Computed properties of GaB3As2PSb (Cm)

This crystal was modelled from GaAl3P3Sb (R3m; itself made from AlP by substitution) by replacing 66.7% of the P by As in an ordered pattern, then replacing Al by B.

Method
Structure relaxed by r2SCAN in our DFT code. Relaxed separately: the hybrid HSE06 (our DFT code) and PBEsol (our DFT code).

Computing times, on virtual CPUs of a shared AMD EPYC server
Method | k-points | One run
r2SCAN (our DFT code) | 5×5×5 | 56 s on 1 CPU
PBEsol (our DFT code) | 5×5×5 | 26 s on 1 CPU
HSE06 (our DFT code) | 3×3×3 | 45 s on 1 CPU
HSE12s (VASP) | 3×3×3 | not given
One run is the wall time to compute the 8-atom cell from scratch, at fixed geometry with those k-points, plus any analysis of its bands, orbitals and charges, which differs between methods. Semilocal runs correct the energies, forces and stresses of HSE06 (our DFT code) and HSE12s (VASP) for a coarse k-mesh, and a single run's time leaves them out.

Spin-orbit coupling is left out of the properties listed below, though the crystal holds Sb. The formation energy's elemental references include orthorhombic P. The hardness isn't simulated, but is estimated as 0.151 times the shear modulus, by Teter's empirical rule. In tests on known covalent crystals, that was typically within 20% of the measured hardness, and at times 50% off. It leaves out the hardening of real samples by alloying, dopants and other defects. The HSE06 k-mesh is coarse, which can put its gap about 0.1 eV off.

Properties
Property | Method and value
Band gap (eV) | r2SCAN gives 0.22, HSE06 gives 0.47, PBEsol gives 0.08
Formation energy (eV/atom) | r2SCAN gives 0.071, HSE06 gives 0.073, PBEsol gives 0.132
Volume per atom (Å³) | r2SCAN gives 16.37, HSE06 gives 16.27, PBEsol gives 16.14
Bulk modulus (GPa) | PBEsol gives 110
Vickers hardness estimate (GPa) | PBEsol gives 12.4

The r2SCAN gap is so narrow that the bands may be crossed or inverted.

Stability
At 0 K, r2SCAN finds no imaginary vibration at the zone centre. In r2SCAN it is unstable against its elements.

Structure
The crystal is monoclinic, Cm (No. 8), with a = 7.203 Å, b = 7.178 Å, c = 5.066 Å, β = 90.5°. Its sites are B 4b (0.250, 0.264, 0.998), 2a (0.985, 0, 0.501); As 4b (0.496, 0.267, 0.765); P 2a (0.766, 0, 0.228); Ga 2a (0.520, 0, 0.506); Sb 2a (0.236, 0, 0.239).